Relaxed structures: HfZrN2

Biaxial strain was applied to HfZrN2 in the (001) plane. Positive strain is tensile. The atoms and the rest of the lattice relaxed, so that the only stress is the imposed one.

HfZrN2 (P4/mmm), -1% biaxial strain in the (001) plane, relaxed in PBEsol (VASP):
{"group": "P4/mmm", "cell": {"a": 3.167, "c": 4.539}, "sites": [["Hf", "1a", 0, 0, 0], ["N", "1b", 0, 0, 0.5], ["N", "1c", 0.5, 0.5, 0], ["Zr", "1d", 0.5, 0.5, 0.5]]}

HfZrN2 (P4/mmm), -2% biaxial strain in the (001) plane, relaxed in PBEsol (VASP):
{"group": "P4/mmm", "cell": {"a": 3.135, "c": 4.559}, "sites": [["Hf", "1a", 0, 0, 0], ["N", "1b", 0, 0, 0.5], ["N", "1c", 0.5, 0.5, 0], ["Zr", "1d", 0.5, 0.5, 0.5]]}

HfZrN2 (P4/mmm), -3% biaxial strain in the (001) plane, relaxed in PBEsol (VASP):
{"group": "P4/mmm", "cell": {"a": 3.103, "c": 4.579}, "sites": [["Hf", "1a", 0, 0, 0], ["N", "1b", 0, 0, 0.5], ["N", "1c", 0.5, 0.5, 0], ["Zr", "1d", 0.5, 0.5, 0.5]]}

HfZrN2 (P4/mmm), -3% biaxial strain in the (001) plane, other dimensions held, relaxed in PBEsol (VASP):
{"group": "P4/mmm", "cell": {"a": 3.103, "c": 4.52}, "sites": [["Hf", "1a", 0, 0, 0], ["N", "1b", 0, 0, 0.5], ["N", "1c", 0.5, 0.5, 0], ["Zr", "1d", 0.5, 0.5, 0.5]]}
